Relaxed structures: RhAl2

The amount of Pd in RhAl2 was varied, by putting it in place of one Rh atom (site 1 of 2) in cells of 54, 27 and 18 atoms. In each cell the atoms and the lattice relaxed.

RhAl2 (P-62m), relaxed in LDA (Quantum ESPRESSO):
{"group": "P-62m", "cell": {"a": 7.036, "c": 2.919}, "sites": [["Al", "3f", 0, 0.6244, 0], ["Al", "3g", 0, 0.2855, 0.5], ["Rh", "1a", 0, 0, 0], ["Rh", "2d", "1/3", "2/3", 0.5]]}

RhAl2 (P-62m), relaxed in HSE06 (our DFT code):
{"group": "P-62m", "cell": {"a": 7.093, "c": 2.932}, "sites": [["Al", "3f", 0, 0.6243, 0], ["Al", "3g", 0, 0.2853, 0.5], ["Rh", "1a", 0, 0, 0], ["Rh", "2d", "1/3", "2/3", 0.5]]}

RhAl2 (P-62m), relaxed in HISS (our DFT code):
{"group": "P-62m", "cell": {"a": 7.077, "c": 2.916}, "sites": [["Al", "3f", 0, 0.6244, 0], ["Al", "3g", 0, 0.2853, 0.5], ["Rh", "1a", 0, 0, 0], ["Rh", "2d", "1/3", "2/3", 0.5]]}

Pd substituting for Rh (site 1 of 2) in RhAl2 (P-62m), 5.56% Pd, relaxed in r2SCAN (our DFT code):
{"group": "R3m", "cell": {"a": 12.318, "c": 17.617}, "sites": [["Al", "9b", 0.0949, 0.1899, 0.7501], ["Al", "9b", 0.0952, 0.1903, 0.583], ["Al", "9b", 0.0953, 0.1906, 0.2502], ["Al", "9b", 0.0955, 0.1911, 0.4166], ["Al", "9b", 0.0965, 0.193, 0.0843], ["Al", "9b", 0.0965, 0.193, 0.9156], ["Al", "9b", 0.2072, 0.4143, 0.6666], ["Al", "9b", 0.2085, 0.4169, 0.5001], ["Al", "9b", 0.2085, 0.4171, 0.0001], ["Al", "9b", 0.2086, 0.4171, 0.3333], ["Al", "9b", 0.2086, 0.4173, 0.1668], ["Al", "9b", 0.2087, 0.4174, 0.8331], ["Pd", "3a", 0, 0, 0.0001], ["Rh", "3a", 0, 0, 0.1664], ["Rh", "3a", 0, 0, 0.3337], ["Rh", "3a", 0, 0, 0.4997], ["Rh", "3a", 0, 0, 0.6662], ["Rh", "3a", 0, 0, 0.8338], ["Rh", "18c", 0, 0.3332, 0.5834], ["Rh", "18c", 0.0001, 0.3331, 0.75]]}

Pd substituting for Rh (site 1 of 2) in RhAl2 (P-62m), 5.56% Pd, relaxed in PBEsol (GPAW):
{"group": "R3m", "cell": {"a": 12.313, "c": 17.72}, "sites": [["Al", "9b", 0.0948, 0.1895, 0.7499], ["Al", "9b", 0.0951, 0.1901, 0.5829], ["Al", "9b", 0.0951, 0.1902, 0.2505], ["Al", "9b", 0.0954, 0.1908, 0.4167], ["Al", "9b", 0.0959, 0.1917, 0.0844], ["Al", "9b", 0.0959, 0.1918, 0.9156], ["Al", "9b", 0.2071, 0.4141, 0.6666], ["Al", "9b", 0.2081, 0.4162, 0.0002], ["Al", "9b", 0.2083, 0.4165, 0.1668], ["Al", "9b", 0.2083, 0.4166, 0.3332], ["Al", "9b", 0.2083, 0.4166, 0.4999], ["Al", "9b", 0.2085, 0.417, 0.8333], ["Pd", "3a", 0, 0, 0.0001], ["Rh", "3a", 0, 0, 0.1672], ["Rh", "3a", 0, 0, 0.3342], ["Rh", "3a", 0, 0, 0.4997], ["Rh", "3a", 0, 0, 0.6657], ["Rh", "3a", 0, 0, 0.833], ["Rh", "18c", 0.0001, 0.3338, 0.4166], ["Rh", "18c", 0.0002, 0.3334, 0.5834]]}

Pd substituting for Rh (site 1 of 2) in RhAl2 (P-62m), 5.56% Pd, relaxed in r2SCAN+SOC (our DFT code):
{"group": "R3m", "cell": {"a": 12.32, "c": 17.612}, "sites": [["Al", "9b", 0.095, 0.1899, 0.7501], ["Al", "9b", 0.0952, 0.1904, 0.583], ["Al", "9b", 0.0953, 0.1907, 0.2502], ["Al", "9b", 0.0955, 0.1911, 0.4166], ["Al", "9b", 0.0965, 0.193, 0.0843], ["Al", "9b", 0.0965, 0.193, 0.9156], ["Al", "9b", 0.2071, 0.4143, 0.6666], ["Al", "9b", 0.2085, 0.4169, 0.5001], ["Al", "9b", 0.2085, 0.417, 0.0001], ["Al", "9b", 0.2086, 0.4171, 0.3333], ["Al", "9b", 0.2086, 0.4173, 0.1668], ["Al", "9b", 0.2088, 0.4176, 0.8331], ["Pd", "3a", 0, 0, 0.0001], ["Rh", "3a", 0, 0, 0.1664], ["Rh", "3a", 0, 0, 0.3337], ["Rh", "3a", 0, 0, 0.4997], ["Rh", "3a", 0, 0, 0.6662], ["Rh", "3a", 0, 0, 0.8339], ["Rh", "18c", 0, 0.3332, 0.5834], ["Rh", "18c", 0.0002, 0.3331, 0.75]]}

Pd substituting for Rh (site 1 of 2) in RhAl2 (P-62m), 5.56% Pd, relaxed in HSE06 (our DFT code):
{"group": "R3m", "cell": {"a": 12.29, "c": 17.633}, "sites": [["Al", "9b", 0.0946, 0.1891, 0.7502], ["Al", "9b", 0.0947, 0.1895, 0.5831], ["Al", "9b", 0.095, 0.1899, 0.2502], ["Al", "9b", 0.0952, 0.1903, 0.4166], ["Al", "9b", 0.0963, 0.1926, 0.0844], ["Al", "9b", 0.0963, 0.1926, 0.9155], ["Al", "9b", 0.2066, 0.4132, 0.6666], ["Al", "9b", 0.208, 0.4161, 0.5001], ["Al", "9b", 0.2082, 0.4163, 0.3333], ["Al", "9b", 0.2082, 0.4163, 0.0001], ["Al", "9b", 0.2083, 0.4166, 0.1669], ["Al", "9b", 0.2084, 0.4168, 0.833], ["Pd", "3a", 0, 0, 0], ["Rh", "3a", 0, 0, 0.1663], ["Rh", "3a", 0, 0, 0.3336], ["Rh", "3a", 0, 0, 0.4997], ["Rh", "3a", 0, 0, 0.6663], ["Rh", "3a", 0, 0, 0.8339], ["Rh", "18c", 0, 0.3332, 0.5834], ["Rh", "18c", 0.0002, 0.3331, 0.75]]}

Pd substituting for Rh (site 1 of 2) in RhAl2 (P-62m), 5.56% Pd, relaxed in HISS (our DFT code):
{"group": "R3m", "cell": {"a": 12.266, "c": 17.512}, "sites": [["Al", "9b", 0.0947, 0.1894, 0.7502], ["Al", "9b", 0.0948, 0.1896, 0.5831], ["Al", "9b", 0.0951, 0.1901, 0.2502], ["Al", "9b", 0.0952, 0.1904, 0.4166], ["Al", "9b", 0.0965, 0.1929, 0.0845], ["Al", "9b", 0.0965, 0.193, 0.9154], ["Al", "9b", 0.2067, 0.4133, 0.6666], ["Al", "9b", 0.208, 0.4161, 0.5001], ["Al", "9b", 0.2082, 0.4164, 0.3334], ["Al", "9b", 0.2082, 0.4165, 0], ["Al", "9b", 0.2084, 0.4168, 0.1669], ["Al", "9b", 0.2085, 0.417, 0.833], ["Pd", "3a", 0, 0, 0], ["Rh", "3a", 0, 0, 0.166], ["Rh", "3a", 0, 0, 0.3334], ["Rh", "3a", 0, 0, 0.4998], ["Rh", "3a", 0, 0, 0.6666], ["Rh", "3a", 0, 0, 0.8341], ["Rh", "18c", 0.0001, 0.3335, 0.2501], ["Rh", "18c", 0.0001, 0.3337, 0.4166]]}

Pd substituting for Rh (site 1 of 2) in RhAl2 (P-62m), 11.1% Pd, relaxed in r2SCAN (our DFT code):
{"group": "P-62m", "cell": {"a": 7.116, "c": 8.818}, "sites": [["Al", "3f", 0, 0.6218, 0], ["Al", "3g", 0, 0.2853, 0.5], ["Al", "6i", 0, 0.2886, 0.1693], ["Al", "6i", 0, 0.6261, 0.3335], ["Pd", "1a", 0, 0, 0], ["Rh", "2d", "1/3", "2/3", 0.5], ["Rh", "2e", 0, 0, 0.3319], ["Rh", "4h", "1/3", "2/3", 0.1663]]}

Pd substituting for Rh (site 1 of 2) in RhAl2 (P-62m), 11.1% Pd, relaxed in PBEsol (GPAW):
{"group": "P-62m", "cell": {"a": 7.11, "c": 8.879}, "sites": [["Al", "3f", 0, 0.6209, 0], ["Al", "3g", 0, 0.2845, 0.5], ["Al", "6i", 0, 0.2872, 0.1691], ["Al", "6i", 0, 0.6253, 0.3335], ["Pd", "1a", 0, 0, 0], ["Rh", "2d", "1/3", "2/3", 0.5], ["Rh", "2e", 0, 0, 0.3324], ["Rh", "4h", "1/3", "2/3", 0.1661]]}

Pd substituting for Rh (site 1 of 2) in RhAl2 (P-62m), 11.1% Pd, relaxed in r2SCAN+SOC (our DFT code):
{"group": "P-62m", "cell": {"a": 7.117, "c": 8.817}, "sites": [["Al", "3f", 0, 0.6217, 0], ["Al", "3g", 0, 0.2853, 0.5], ["Al", "6i", 0, 0.2887, 0.1693], ["Al", "6i", 0, 0.6262, 0.3335], ["Pd", "1a", 0, 0, 0], ["Rh", "2d", "1/3", "2/3", 0.5], ["Rh", "2e", 0, 0, 0.3319], ["Rh", "4h", "1/3", "2/3", 0.1663]]}

Pd substituting for Rh (site 1 of 2) in RhAl2 (P-62m), 11.1% Pd, relaxed in HSE06 (our DFT code):
{"group": "P-62m", "cell": {"a": 7.101, "c": 8.826}, "sites": [["Al", "3f", 0, 0.6203, 0], ["Al", "3g", 0, 0.2841, 0.5], ["Al", "6i", 0, 0.2878, 0.1696], ["Al", "6i", 0, 0.6251, 0.3335], ["Pd", "1a", 0, 0, 0], ["Rh", "2d", "1/3", "2/3", 0.5], ["Rh", "2e", 0, 0, 0.3319], ["Rh", "4h", "1/3", "2/3", 0.1664]]}

Pd substituting for Rh (site 1 of 2) in RhAl2 (P-62m), 11.1% Pd, relaxed in HISS (our DFT code):
{"group": "P-62m", "cell": {"a": 7.091, "c": 8.755}, "sites": [["Al", "3f", 0, 0.6207, 0], ["Al", "3g", 0, 0.2845, 0.5], ["Al", "6i", 0, 0.2885, 0.1696], ["Al", "6i", 0, 0.6254, 0.3334], ["Pd", "1a", 0, 0, 0], ["Rh", "2d", "1/3", "2/3", 0.5], ["Rh", "2e", 0, 0, 0.3319], ["Rh", "4h", "1/3", "2/3", 0.1663]]}

Pd substituting for Rh (site 1 of 2) in RhAl2 (P-62m), 16.7% Pd, relaxed in r2SCAN (our DFT code):
{"group": "P-62m", "cell": {"a": 7.117, "c": 5.895}, "sites": [["Al", "3f", 0, 0.6217, 0], ["Al", "3g", 0, 0.6266, 0.5], ["Al", "6i", 0, 0.288, 0.2533], ["Pd", "1a", 0, 0, 0], ["Rh", "1b", 0, 0, 0.5], ["Rh", "4h", "1/3", "2/3", 0.2497]]}

Pd substituting for Rh (site 1 of 2) in RhAl2 (P-62m), 16.7% Pd, relaxed in PBEsol (GPAW):
{"group": "P-62m", "cell": {"a": 7.107, "c": 5.94}, "sites": [["Al", "3f", 0, 0.6208, 0], ["Al", "3g", 0, 0.6257, 0.5], ["Al", "6i", 0, 0.2866, 0.2532], ["Pd", "1a", 0, 0, 0], ["Rh", "1b", 0, 0, 0.5], ["Rh", "4h", "1/3", "2/3", 0.2496]]}

Pd substituting for Rh (site 1 of 2) in RhAl2 (P-62m), 16.7% Pd, relaxed in LDA (Quantum ESPRESSO):
{"group": "P-62m", "cell": {"a": 7.033, "c": 5.893}, "sites": [["Al", "3f", 0, 0.6204, 0], ["Al", "3g", 0, 0.6254, 0.5], ["Al", "6i", 0, 0.2864, 0.2532], ["Pd", "1a", 0, 0, 0], ["Rh", "1b", 0, 0, 0.5], ["Rh", "4h", "1/3", "2/3", 0.2496]]}

Pd substituting for Rh (site 1 of 2) in RhAl2 (P-62m), 16.7% Pd, relaxed in r2SCAN+SOC (our DFT code):
{"group": "P-62m", "cell": {"a": 7.117, "c": 5.895}, "sites": [["Al", "3f", 0, 0.3784, 0], ["Al", "3g", 0, 0.3733, 0.5], ["Al", "6i", 0, 0.712, 0.2533], ["Pd", "1a", 0, 0, 0], ["Rh", "1b", 0, 0, 0.5], ["Rh", "4h", "1/3", "2/3", 0.2497]]}

Pd substituting for Rh (site 1 of 2) in RhAl2 (P-62m), 16.7% Pd, relaxed in HSE06 (our DFT code):
{"group": "P-62m", "cell": {"a": 7.101, "c": 5.903}, "sites": [["Al", "3f", 0, 0.6202, 0], ["Al", "3g", 0, 0.6257, 0.5], ["Al", "6i", 0, 0.2871, 0.2537], ["Pd", "1a", 0, 0, 0], ["Rh", "1b", 0, 0, 0.5], ["Rh", "4h", "1/3", "2/3", 0.2497]]}

Pd substituting for Rh (site 1 of 2) in RhAl2 (P-62m), 16.7% Pd, relaxed in HISS (our DFT code):
{"group": "P-62m", "cell": {"a": 7.095, "c": 5.849}, "sites": [["Al", "3f", 0, 0.3795, 0], ["Al", "3g", 0, 0.3739, 0.5], ["Al", "6i", 0, 0.712, 0.2538], ["Pd", "1a", 0, 0, 0], ["Rh", "1b", 0, 0, 0.5], ["Rh", "4h", "1/3", "2/3", 0.2497]]}
